Relaxed structures: RhPt

The outermost plane of Pt on both faces of a (10-11) film of RhPt was replaced by Co, Ni or Ag. The film has 16 atoms in its cell. They relaxed, at the in-plane lattice that an earlier step gave it.

A (10-11) film of RhPt, about 9 Å thick ({533} on the underlying cubic axes), relaxed in PBEsol:
16
Lattice="9.0658 0.0044 0 -0.409 2.688 0 0 0 21.8152" pbc="T T F"
Pt 1.361 0.207 6.623
Rh 3.349 1.885 7.235
Rh 5.686 0.865 7.749
Pt 7.752 2.555 8.081
Pt 1.233 1.563 8.927
Rh 3.754 0.571 9.519
Rh 5.73 2.247 10.019
Pt 8.176 1.244 10.548
Pt 1.711 0.26 11.267
Rh 3.748 1.945 11.796
Rh 6.133 0.933 12.297
Pt 8.245 2.63 12.888
Pt 1.726 1.638 13.734
Rh 4.201 0.639 14.067
Rh 6.129 2.308 14.58
Pt 8.526 1.297 15.192

A (10-11) film of RhPt, about 9 Å thick ({533} on the underlying cubic axes), relaxed in r2SCAN:
16
Lattice="9.0658 0.0044 0 -0.409 2.688 0 0 0 21.8152" pbc="T T F"
Pt 1.347 0.205 6.565
Rh 3.344 1.884 7.196
Rh 5.675 0.864 7.717
Pt 7.744 2.554 8.038
Pt 1.22 1.561 8.896
Rh 3.751 0.571 9.506
Rh 5.731 2.247 10.013
Pt 8.178 1.244 10.552
Pt 1.709 0.26 11.263
Rh 3.747 1.945 11.803
Rh 6.136 0.934 12.309
Pt 8.258 2.632 12.919
Pt 1.734 1.639 13.777
Rh 4.212 0.641 14.098
Rh 6.134 2.309 14.62
Pt 8.541 1.3 15.25

A (10-11) film of RhPt, about 9 Å thick ({533} on the underlying cubic axes), with Co for the outermost Pt, spin-polarized, relaxed in PBEsol:
16
Lattice="9.0658 0.0044 0 -0.409 2.688 0 0 0 21.5675" pbc="T T F"
Co 1.441 0.219 6.672
Rh 3.312 1.879 7.126
Rh 5.731 0.872 7.627
Pt 7.801 2.562 7.917
Pt 1.227 1.562 8.752
Rh 3.751 0.571 9.392
Rh 5.739 2.248 9.898
Pt 8.194 1.247 10.42
Pt 1.693 0.258 11.147
Rh 3.739 1.944 11.669
Rh 6.136 0.934 12.176
Pt 8.251 2.631 12.816
Pt 1.677 1.63 13.65
Rh 4.156 0.632 13.941
Rh 6.166 2.313 14.441
Co 8.446 1.285 14.896

A (10-11) film of RhPt, about 9 Å thick ({533} on the underlying cubic axes), with Co for the outermost Pt, spin-polarized, relaxed in r2SCAN (doubtful):
16
Lattice="9.0658 0.0044 0 -0.409 2.688 0 0 0 21.5675" pbc="T T F"
Co 1.444 0.22 6.57
Rh 3.329 1.882 7.069
Rh 5.759 0.876 7.589
Pt 7.819 2.565 7.882
Pt 1.23 1.562 8.709
Rh 3.76 0.572 9.344
Rh 5.734 2.248 9.897
Pt 8.198 1.247 10.417
Pt 1.689 0.257 11.151
Rh 3.744 1.945 11.67
Rh 6.127 0.932 12.224
Pt 8.248 2.63 12.858
Pt 1.66 1.628 13.685
Rh 4.128 0.628 13.978
Rh 6.149 2.311 14.498
Co 8.443 1.285 14.997

A (10-11) film of RhPt, about 9 Å thick ({533} on the underlying cubic axes), with Ni for the outermost Pt, spin-polarized, relaxed in PBEsol:
16
Lattice="9.0658 0.0044 0 -0.409 2.688 0 0 0 21.5675" pbc="T T F"
Ni 1.451 0.221 6.695
Rh 3.342 1.884 7.127
Rh 5.715 0.87 7.634
Pt 7.788 2.56 7.96
Pt 1.23 1.562 8.763
Rh 3.75 0.571 9.386
Rh 5.735 2.248 9.908
Pt 8.191 1.246 10.431
Pt 1.696 0.258 11.136
Rh 3.743 1.945 11.659
Rh 6.138 0.934 12.182
Pt 8.248 2.63 12.805
Pt 1.691 1.632 13.607
Rh 4.172 0.635 13.934
Rh 6.136 2.309 14.44
Ni 8.436 1.284 14.873

A (10-11) film of RhPt, about 9 Å thick ({533} on the underlying cubic axes), with Ni for the outermost Pt, spin-polarized, relaxed in r2SCAN (doubtful):
16
Lattice="9.0658 0.0044 0 -0.409 2.688 0 0 0 21.5675" pbc="T T F"
Ni 1.441 0.219 6.611
Rh 3.348 1.885 7.062
Rh 5.747 0.875 7.605
Pt 7.799 2.562 7.921
Pt 1.237 1.563 8.704
Rh 3.764 0.573 9.34
Rh 5.74 2.248 9.912
Pt 8.204 1.248 10.44
Pt 1.683 0.256 11.127
Rh 3.739 1.944 11.655
Rh 6.123 0.932 12.227
Pt 8.241 2.629 12.864
Pt 1.679 1.631 13.647
Rh 4.14 0.63 13.963
Rh 6.13 2.308 14.505
Ni 8.446 1.285 14.957

A (10-11) film of RhPt, about 9 Å thick ({533} on the underlying cubic axes), with Ag for the outermost Pt, relaxed in PBEsol:
16
Lattice="9.0658 0.0044 0 -0.409 2.688 0 0 0 21.5675" pbc="T T F"
Ag 1.31 0.199 6.279
Rh 3.417 1.895 7.125
Rh 5.718 0.87 7.642
Pt 7.749 2.554 8.035
Pt 1.231 1.562 8.701
Rh 3.724 0.567 9.362
Rh 5.729 2.247 9.937
Pt 8.208 1.249 10.459
Pt 1.679 0.256 11.108
Rh 3.749 1.946 11.63
Rh 6.163 0.938 12.205
Pt 8.247 2.63 12.866
Pt 1.73 1.638 13.533
Rh 4.17 0.634 13.925
Rh 6.062 2.297 14.443
Ag 8.577 1.305 15.289

A (10-11) film of RhPt, about 9 Å thick ({533} on the underlying cubic axes), with Ag for the outermost Pt, relaxed in r2SCAN:
16
Lattice="9.0658 0.0044 0 -0.409 2.688 0 0 0 21.5675" pbc="T T F"
Ag 1.29 0.196 6.198
Rh 3.41 1.894 7.089
Rh 5.71 0.869 7.612
Pt 7.743 2.553 7.999
Pt 1.217 1.56 8.662
Rh 3.717 0.566 9.344
Rh 5.728 2.247 9.938
Pt 8.21 1.249 10.462
Pt 1.677 0.255 11.106
Rh 3.75 1.946 11.63
Rh 6.17 0.939 12.223
Pt 8.261 2.632 12.905
Pt 1.736 1.639 13.569
Rh 4.177 0.636 13.955
Rh 6.068 2.298 14.478
Ag 8.598 1.308 15.37
